Relaxed structures: Mg3Tm

In Mg3Tm, every Tm atom was replaced by Al, Sc, Cd or Lu. Each began in the structure of Mg3Tm, and the atoms and the lattice relaxed within its symmetry.

Mg3Cd (Pm-3m), relaxed in PBEsol (VASP):
{"group": "Pm-3m", "cell": {"a": 4.401}, "sites": [["Cd", "1a", 0, 0, 0], ["Mg", "3c", 0, 0.5, 0.5]]}

Mg3Lu (Pm-3m), relaxed in PBEsol (VASP):
{"group": "Pm-3m", "cell": {"a": 4.573}, "sites": [["Lu", "1a", 0, 0, 0], ["Mg", "3c", 0, 0.5, 0.5]]}

Mg3Cd (Pm-3m), held on the lattice of Mg3Tm, relaxed in PBEsol (VASP):
{"group": "Pm-3m", "cell": {"a": 4.664}, "sites": [["Cd", "1a", 0, 0, 0], ["Mg", "3c", 0, 0.5, 0.5]]}
